Monoclinic BaSb2O6 from first principles

BaSb2O6 was modelled from BaAs2O6 (C2/c) by replacing As by Sb.

Method
The geometry is from r2SCAN (VASP, 520 eV cutoff) under symmetry constraints. Single-point runs followed with the hybrid HSE06 (VASP).

Computing times, on virtual CPUs of a shared Intel Xeon server
Method | k-points | One run
r2SCAN (VASP) | 4×4×6 | 5.1 min on 8 CPUs
rSCAN (VASP) | 4×4×6 | 12 min on 4 CPUs
r2SCAN0 (VASP) | 2×2×3 | 7 min on 16 CPUs
HSE06 (VASP) | 2×2×3 | 6.8 min on 16 CPUs
One run is the wall time to compute the 18-atom cell from scratch, at fixed geometry with those k-points, plus any analysis of its bands, orbitals and charges, which differs between methods.

To within 0.02 Å, the relaxed crystal has the higher symmetry Fddd. In a test of crystals so near a higher symmetry, about one in twenty had stopped over 1 meV per atom short of its minimum. Spin-orbit coupling is left out of the properties listed below, though the crystal holds Sb.

Properties
Band gap (eV): r2SCAN gives 3.11, HSE06 gives 4.17
Formation energy (eV/atom): r2SCAN gives −2.097
Volume per atom (Å³): r2SCAN gives 15.45
Harmonic-mean electron mass (m_e): r2SCAN gives 0.424

In r2SCAN the gap is direct; the valence edge is mainly O p; the conduction edge is mainly Sb s, O p and O s. r2SCAN0 typically makes a semiconductor's gap 0.7 eV too wide. The hybrid r2SCAN0 in the program VASP disagrees on the band gap, giving 5.23 eV.

Experiment
A sample of this composition has been made, with a cell that fits P-31m (quoted by Claes et al., 2026).

Stability
At 0 K, the machine-learned potential SevenNet-0 finds no imaginary vibration in a supercell of 36 atoms.

Structure
The crystal is monoclinic (C2/c). Its primitive cell in fractional coordinates:
a, b, c = 9.992, 9.992, 5.506 Å; α, β, γ = 106.48°, 106.48°, 133.42°
O 0.0117 0.5622 0.8257
O 0.9883 0.4378 0.1743
O 0.4378 0.9883 0.6743
O 0.5622 0.0117 0.3257
O 0.7365 0.6859 0.674
O 0.2635 0.3141 0.326
O 0.3141 0.2635 0.826
O 0.6859 0.7365 0.174
O 0.7869 0.537 0.0735
O 0.2131 0.463 0.9265
O 0.463 0.2131 0.4265
O 0.537 0.7869 0.5735
Sb 0.4601 0.5399 0.25
Sb 0.5399 0.4601 0.75
Sb 0.2899 0.7101 0.25
Sb 0.7101 0.2899 0.75
Ba 0.8749 0.1251 0.25
Ba 0.1251 0.8749 0.75